Monoclinic InAlPSb from first principles

The starting structure is that of InSb (Pmmn), with 1/2 of the Sb replaced by P and 1/2 of the In replaced by Al in one ordered arrangement.

Method
The geometry is from r2SCAN (our DFT code, 500 eV cutoff) under symmetry constraints. Values from the hybrid HSE06 (our DFT code) and PBEsol (our DFT code) follow a separate relaxation.

Computing times, on virtual CPUs of a shared AMD EPYC server
Method | k-points | One run
r2SCAN (our DFT code) | 11×8×4 | 2.1 min on 1 CPU
r2SCAN (VASP) | 11×8×4 | not given
PBEsol (our DFT code) | 11×8×4 | 76 s on 1 CPU
TPSS (VASP) | 11×8×4 | not given
HSE06 (our DFT code) | 9×7×3 | 58 s on 4 CPUs
HSE12s (our DFT code) | 9×7×3 | 70 s on 4 CPUs
One run is the wall time to compute the 8-atom cell from scratch, at fixed geometry with those k-points, plus any analysis of its bands, orbitals and charges, which differs between methods.

The formation energy's elemental references include orthorhombic P. HSE06 tends to make a metal's bands too wide and its moments too large, so a GGA is often nearer to measurement. The density of states is a broadened average over interpolated bands, and can be 20% or more from the value at the Fermi level itself. The k-mesh alone can make changes of about 3% in the density of states, so its trend here is hardly resolved.

Structure
data_InAlPSb
_symmetry_space_group_name_H-M 'P21/m'
_symmetry_Int_Tables_number 11
_cell_length_a 3.809
_cell_length_b 4.969
_cell_length_c 9.813
_cell_angle_alpha 90
_cell_angle_beta 96.94
_cell_angle_gamma 90
loop_
_atom_site_label
_atom_site_fract_x
_atom_site_fract_y
_atom_site_fract_z
Al1 0.3294 0.25 0.5629
P1 0.7843 0.25 0.4145
In1 0.8428 0.25 0.144
Sb1 0.305 0.75 0.1645

Stability
At 0 K, PBEsol finds no imaginary vibration at the zone centre.

Properties
Formation energy (eV/atom): r2SCAN gives −0.151, HSE06 gives −0.135, PBEsol gives −0.112
Volume per atom (Å³): r2SCAN gives 23.04, HSE06 gives 22.74, PBEsol gives 22.13
Bulk modulus (GPa): PBEsol gives 41
Density of states at E_F (states/eV per atom): r2SCAN gives 0.28, HSE06 gives 0.22, PBEsol gives 0.30

It has no band gap in r2SCAN, and the states at the Fermi level are mainly Sb p and P p. It has none in HSE06 or HSE12s either. The machine-learned potential SevenNet-l3i5 has no result, as it relaxes the parent to another structure.